Relaxed structures: Sn5S2Se8

In Sn5S2Se8, every Sn atom was replaced by Ti, Ge or Hf. Each began in the structure of Sn5S2Se8, and the atoms and the lattice relaxed within its symmetry.

Sn5S2Se8 (C2/m), relaxed in r2SCAN+rVV10 (VASP):
{"group": "C2/m", "cell": {"a": 14.075, "b": 3.797, "c": 14.502, "beta": 92.8}, "sites": [["S", "4i", 0.1251, 0.5, 0.9799], ["Se", "4i", 0.0381, 0, 0.1828], ["Se", "4i", 0.0645, 0.5, 0.6167], ["Se", "4i", 0.1651, 0, 0.415], ["Se", "4i", 0.2331, 0, 0.7886], ["Sn", "2a", 0, 0, 0], ["Sn", "4i", 0.0982, 0.5, 0.8033], ["Sn", "4i", 0.1999, 0, 0.6018]]}

Sn5S2Se8 (C2/m), relaxed in rev-vdW-DF2 (VASP):
{"group": "C2/m", "cell": {"a": 13.861, "b": 3.832, "c": 14.551, "beta": 94.23}, "sites": [["S", "4i", 0.1283, 0.5, 0.9812], ["Se", "4i", 0.0426, 0, 0.1846], ["Se", "4i", 0.0605, 0.5, 0.6146], ["Se", "4i", 0.1613, 0, 0.4131], ["Se", "4i", 0.2362, 0, 0.7907], ["Sn", "2a", 0, 0, 0], ["Sn", "4i", 0.0976, 0.5, 0.8032], ["Sn", "4i", 0.1999, 0, 0.602]]}

Ti5S2Se8 (C2/m), relaxed in rev-vdW-DF2 (VASP):
{"group": "C2/m", "cell": {"a": 13.415, "b": 3.486, "c": 13.459, "beta": 90.88}, "sites": [["S", "4i", 0.1262, 0.5, 0.9827], ["Se", "4i", 0.0386, 0, 0.1856], ["Se", "4i", 0.0632, 0.5, 0.617], ["Se", "4i", 0.1624, 0, 0.4149], ["Se", "4i", 0.2376, 0, 0.789], ["Ti", "2a", 0, 0, 0], ["Ti", "4i", 0.1005, 0.5, 0.8063], ["Ti", "4i", 0.2002, 0, 0.6019]]}

Ge5S2Se8 (C2/m), relaxed in rev-vdW-DF2 (VASP):
{"group": "C2/m", "cell": {"a": 13.615, "b": 3.58, "c": 13.778, "beta": 91.65}, "sites": [["Ge", "2a", 0, 0, 0], ["Ge", "4i", 0.0982, 0.5, 0.8051], ["Ge", "4i", 0.1999, 0, 0.6024], ["S", "4i", 0.1242, 0.5, 0.9789], ["Se", "4i", 0.038, 0, 0.1819], ["Se", "4i", 0.0649, 0.5, 0.6172], ["Se", "4i", 0.1656, 0, 0.4152], ["Se", "4i", 0.232, 0, 0.7893]]}

Hf5S2Se8 (C2/m), relaxed in r2SCAN+rVV10 (VASP):
{"group": "C2/m", "cell": {"a": 13.965, "b": 3.723, "c": 14.27, "beta": 92.14}, "sites": [["Hf", "2a", 0, 0, 0], ["Hf", "4i", 0.0999, 0.5, 0.8036], ["Hf", "4i", 0.2, 0, 0.6011], ["S", "4i", 0.1232, 0.5, 0.98], ["Se", "4i", 0.0359, 0, 0.1838], ["Se", "4i", 0.0659, 0.5, 0.6177], ["Se", "4i", 0.1656, 0, 0.416], ["Se", "4i", 0.2339, 0, 0.7869]]}

Hf5S2Se8 (C2/m), relaxed in rev-vdW-DF2 (VASP):
{"group": "C2/m", "cell": {"a": 13.878, "b": 3.71, "c": 14.204, "beta": 92.32}, "sites": [["Hf", "2a", 0, 0, 0], ["Hf", "4i", 0.1005, 0.5, 0.8039], ["Hf", "4i", 0.2001, 0, 0.6011], ["S", "4i", 0.1252, 0.5, 0.9814], ["Se", "4i", 0.0377, 0, 0.1852], ["Se", "4i", 0.0637, 0.5, 0.6167], ["Se", "4i", 0.1631, 0, 0.4149], ["Se", "4i", 0.2368, 0, 0.7882]]}

Ge5S2Se8 (C2/m), held on the lattice of Sn5S2Se8, relaxed in r2SCAN+rVV10 (VASP):
{"group": "C2/m", "cell": {"a": 14.074, "b": 3.799, "c": 14.501, "beta": 92.79}, "sites": [["Ge", "2a", 0, 0, 0], ["Ge", "4i", 0.0969, 0.5, 0.8069], ["Ge", "4i", 0.1982, 0, 0.6025], ["S", "4i", 0.1169, 0.5, 0.9745], ["Se", "4i", 0.0319, 0, 0.176], ["Se", "4i", 0.0716, 0.5, 0.6211], ["Se", "4i", 0.1756, 0, 0.4173], ["Se", "4i", 0.2217, 0, 0.7857]]}

Ge5S2Se8 (C2/m), held on the lattice of Sn5S2Se8, relaxed in rev-vdW-DF2 (VASP):
{"group": "C2/m", "cell": {"a": 13.864, "b": 3.833, "c": 14.546, "beta": 94.23}, "sites": [["Ge", "2a", 0, 0, 0], ["Ge", "4i", 0.0939, 0.5, 0.8069], ["Ge", "4i", 0.1963, 0, 0.6026], ["S", "4i", 0.1197, 0.5, 0.9747], ["Se", "4i", 0.039, 0, 0.1779], ["Se", "4i", 0.0651, 0.5, 0.6178], ["Se", "4i", 0.1728, 0, 0.4145], ["Se", "4i", 0.2225, 0, 0.7872]]}
